Computed properties of Pb2Si7C (R3m)

This crystal was built from Sn2Si7C (R3m; itself made from Si by substitution) by replacing Sn by Pb.

Structure relaxed by r2SCAN in the program VASP. Relaxed separately: the machine-learned potential PET-OMat-S.

Computing times, on virtual CPUs of a shared Intel Xeon server
Method | k-points | One run
r2SCAN (VASP) | 9×9×9 | 4 min on 4 CPUs
TASK (VASP) | 9×9×9 | 3.4 min on 4 CPUs
revTPSS (VASP) | 9×9×9 | 13 min on 2 CPUs
HSE06 (VASP) | 8×8×8 | 82 min on 16 CPUs
PET-OMat-S | n/a | under 1 s on 1 CPU
One run is the wall time to compute the 10-atom cell from scratch, at fixed geometry with those k-points, plus any analysis of its bands, orbitals and charges, which differs between methods. HSE06 (VASP) takes its exact exchange from every second k-point along each axis.

The formation energy's elemental references include diamond-cubic C. The density of states is a broadened average over interpolated bands, and can be 20% or more from the value at the Fermi level itself.

data_Pb2Si7C
_symmetry_space_group_name_H-M 'R3m'
_symmetry_Int_Tables_number 160
_cell_length_a 3.911
_cell_length_b 3.911
_cell_length_c 48.549
_cell_angle_alpha 90
_cell_angle_beta 90
_cell_angle_gamma 120
loop_
_atom_site_label
_atom_site_fract_x
_atom_site_fract_y
_atom_site_fract_z
C1 0 0 0.7448
Si1 0 0 0.3085
Si2 0 0 0.5469
Si3 0 0 0.8955
Si4 0 0 0.1496
Si5 0 0 0.4982
Si6 0 0 0.3563
Si7 0 0 0.7061
Pb1 0 0 0.9503
Pb2 0 0 0.0938

Property | Method and value
Formation energy (eV/atom) | r2SCAN gives 0.375, PET-OMat-S gives 0.393
Volume per atom (Å³) | r2SCAN gives 21.44, PET-OMat-S gives 21.85
Bulk modulus (GPa) | PET-OMat-S gives 70
Density of states at E_F (states/eV per atom) | r2SCAN gives 0.14

It has no band gap in r2SCAN. It has none in HSE06 either.

At 0 K, PET-OMat-S finds no imaginary vibration in a supercell of 40 atoms. In r2SCAN it is unstable against its elements.